Relaxed structures: BaTaS3

The outermost plane of S on both faces of a (10-10) film of BaTaS3 was replaced by O or Te. The film has 20 atoms in its cell. They relaxed, at the in-plane lattice that an earlier step gave it.

A (10-10) film of BaTaS3, about 12 Å thick, relaxed in PBE (VASP):
20
Lattice="6.9354 0 0 0 5.7333 0 0 0 23.0905" pbc="T T F"
S 3.468 4.3 6.478
Ba 0 4.3 7.05
S 1.651 1.433 7.524
S 5.285 1.433 7.524
Ta 3.468 0.03 8.462
Ta 3.468 2.836 8.462
S 1.742 4.3 9.593
S 5.193 4.3 9.593
S 3.468 1.433 10.542
Ba 0 1.433 10.651
Ba 3.468 4.3 12.44
S 0 4.3 12.549
S 1.725 1.433 13.498
S 5.21 1.433 13.498
Ta 0 2.897 14.628
Ta 0 5.703 14.628
S 1.817 4.3 15.567
S 5.118 4.3 15.567
Ba 3.468 1.433 16.041
S 0 1.433 16.613

A (10-10) film of BaTaS3, about 12 Å thick, with O for the outermost S, relaxed in PBE (VASP):
20
Lattice="6.9354 0 0 0 5.7333 0 0 0 23.1622" pbc="T T F"
O 3.468 4.3 7.084
Ba 0 4.3 7.161
S 1.704 1.433 7.45
S 5.232 1.433 7.45
Ta 3.468 0.011 8.489
Ta 3.468 2.856 8.489
S 1.714 4.3 9.656
S 5.222 4.3 9.656
S 3.468 1.433 10.528
Ba 0 1.433 10.683
Ba 3.468 4.3 12.48
S 0 4.3 12.634
S 1.754 1.433 13.506
S 5.181 1.433 13.506
Ta 0 2.877 14.673
Ta 0 5.722 14.673
S 1.764 4.3 15.712
S 5.171 4.3 15.712
Ba 3.468 1.433 16.001
O 0 1.433 16.078

A (10-10) film of BaTaS3, about 12 Å thick, with Te for the outermost S, relaxed in PBE (VASP):
20
Lattice="6.9354 0 0 0 5.7333 0 0 0 23.1622" pbc="T T F"
Te 3.468 4.3 6.072
Ba 0 4.3 7.037
S 1.646 1.433 7.605
S 5.29 1.433 7.605
Ta 3.468 0.041 8.52
Ta 3.468 2.826 8.52
S 1.75 4.3 9.62
S 5.185 4.3 9.62
S 3.468 1.433 10.599
Ba 0 1.433 10.653
Ba 3.468 4.3 12.509
S 0 4.3 12.563
S 1.718 1.433 13.542
S 5.218 1.433 13.542
Ta 0 2.908 14.642
Ta 0 5.692 14.642
S 1.822 4.3 15.557
S 5.113 4.3 15.557
Ba 3.468 1.433 16.125
Te 0 1.433 17.09
